NiCo2SiHf (P-6m2)

NiCo2SiHf was built from NiCo2SiGe (P-6m2; itself made from Co3Ge2 by substitution) by replacing Ge by Hf.

r2SCAN: meta-GGA DFT (our DFT code), gave the structure
HSE06: hybrid DFT (our DFT code), relaxed for itself
PBEsol: plane-wave DFT (our DFT code), relaxed for itself

Computing times, on virtual CPUs of a shared Intel Xeon server
Method | k-points | One run
r2SCAN (our DFT code) | 11×11×8 | 84 s on 1 CPU
PBEsol (our DFT code) | 11×11×8 | 45 s on 1 CPU
LAK (VASP) | 11×11×8 | not given
HSE06 (our DFT code) | 9×9×7 | 95 s on 4 CPUs
HSE12s (our DFT code) | 9×9×7 | 90 s on 4 CPUs
RPA@r2SCAN (VASP) | n/a | not given
PBEsol+DMFT (w2dynamics) | 18×18×12 | not given
One run is the wall time to compute the 5-atom cell from scratch, at fixed geometry with those k-points, plus any analysis of its bands, orbitals and charges, which differs between methods. The RPA's time for a cell covers about twenty starts of its program, on the primitive cell and several k-meshes, which count as one run. DMFT's k-points and times are for primitive cells, which can have fewer atoms, and one run covers its bands and all the iterations of its loop.

The properties listed below are for a state with no moment on Co or Ni. HSE06 tends to make a metal's bands too wide and its moments too large, so a GGA is often nearer to measurement. The density of states is a broadened average over interpolated bands, and can be 20% or more from the value at the Fermi level itself. A review of the runs doubts the density of states, as the average over energy may be far from the value at the Fermi level itself, and can even change the other way.

Property | Method and value
Formation energy (eV/atom) | r2SCAN gives −0.253, HSE06 gives −0.092, PBEsol gives −0.397
Volume per atom (Å³) | r2SCAN gives 13.16, HSE06 gives 13.06, PBEsol gives 13.04
Bulk modulus (GPa) | HSE06 gives 196, PBEsol gives 197
Density of states at E_F (states/eV per atom) | r2SCAN gives 0.84, HSE06 gives 0.60, PBEsol gives 0.86
Shear modulus (GPa) | PBEsol gives 37
Highest phonon at Γ (cm⁻¹) | r2SCAN gives 434, HSE06 gives 437, PBEsol gives 437

It has no band gap in r2SCAN. It has none in HSE06 or HSE12s either. The machine-learned potential MACE-MPA-0 disagrees on the shear modulus, giving 59 GPa. Dynamical mean-field theory (PBEsol+DMFT in w2dynamics; U = 7.3 eV and J = 0.88 eV on Co d; U = 8.5 eV and J = 0.93 eV on Ni d) describes the paramagnet at 600 K. Such results depend on U and J. The paramagnet is a Fermi liquid. It has a mass enhancement of 1.3 and no large unscreened d moment.

At 0 K, r2SCAN finds it unstable, with imaginary vibration at the zone centre (down to 110i cm⁻¹). The RPA's numerical error is about 5 meV per atom in a crystal with a clear gap and 15 in one without, or at times three times that, so it doesn't resolve smaller differences. Its formation energies count from magnetic elements whose own energies can be 0.1 to 0.2 eV per atom off. In RPA@r2SCAN (VASP), at the r2SCAN geometry, this crystal's formation energy from the elements is −0.222 eV/atom.

data_NiCo2SiHf
_symmetry_space_group_name_H-M 'P-6m2'
_symmetry_Int_Tables_number 187
_cell_length_a 3.828
_cell_length_b 3.828
_cell_length_c 5.183
_cell_angle_alpha 90
_cell_angle_beta 90
_cell_angle_gamma 120
loop_
_atom_site_label
_atom_site_fract_x
_atom_site_fract_y
_atom_site_fract_z
Si1 0.3333 0.6667 0.5
Co1 0.6667 0.3333 0.2703
Ni1 0 0 0.5
Hf1 0 0 0